Relaxed structures: LaNbO4

In LaNbO4, one La atom in 4 was replaced by V or Mo. All runs used one cell of 24 atoms, in which the atoms and the lattice relaxed.

V substituting for La in LaNbO4 (C2/c), 1 in 4, spin-polarized, relaxed in PBEsol:
24
Lattice="-0.2032 -5.7226 -3.8275 -0.2032 5.7226 -3.8275 7.1263 0 -0.1012" pbc="T T T"
O 4.103 -0.282 -6.98
Nb 2.317 1.196 -6.736
O 0.531 -0.282 -6.492
O 5.605 3.354 -5.15
O 1.963 -2.274 -5.144
La 4.131 -1.521 -4.913
O 2.573 0.553 -4.885
Nb 0.619 -1.141 -4.755
La 0.706 4.201 -4.732
O 6.358 -2.369 -4.596
O 5.938 0.313 -4.615
O 2.874 3.449 -4.501
O 3.882 -3.33 -3.241
O 0.512 2.218 -3.145
La 6.083 -4.221 -2.959
O 1.06 -0.368 -3.047
Nb 6.083 1.255 -2.959
V 2.52 1.004 -2.909
O 3.98 -0.368 -2.77
O 4.528 2.218 -2.672
O 1.158 -3.33 -2.576
O 6.229 0.313 -1.304
Nb 4.421 -1.141 -1.062
O 2.467 0.553 -0.932

Mo substituting for La in LaNbO4 (C2/c), 1 in 4, spin-polarized, relaxed in PBEsol:
24
Lattice="-0.0512 -5.7266 -3.5658 -0.0512 5.7266 -3.5658 7.7558 0 -0.4107" pbc="T T T"
O 5.048 -0.492 -6.813
La 6.697 1.362 -6.6
O 0.589 -0.492 -5.975
O 2.64 -2.475 -4.94
O 6.899 -2.544 -4.815
O 3.093 0.632 -4.798
O 6.546 3.183 -4.818
Nb 0.879 -1.726 -4.599
La 4.728 -1.343 -4.617
Nb 4.81 4 -4.624
O 6.394 0.478 -4.408
O 3.049 3.252 -4.283
O 1.173 -0.594 -3.233
Nb 6.748 1.663 -3.034
O 4.521 -3.236 -2.95
O 0.806 2.372 -2.858
Nb 2.87 -4.171 -2.828
Mo 2.87 1.821 -2.828
O 4.934 2.372 -2.799
O 1.219 -3.236 -2.707
O 4.567 -0.594 -2.424
O 7.102 0.478 -1.66
La 1.012 -1.343 -1.039
O 2.648 0.632 -0.859
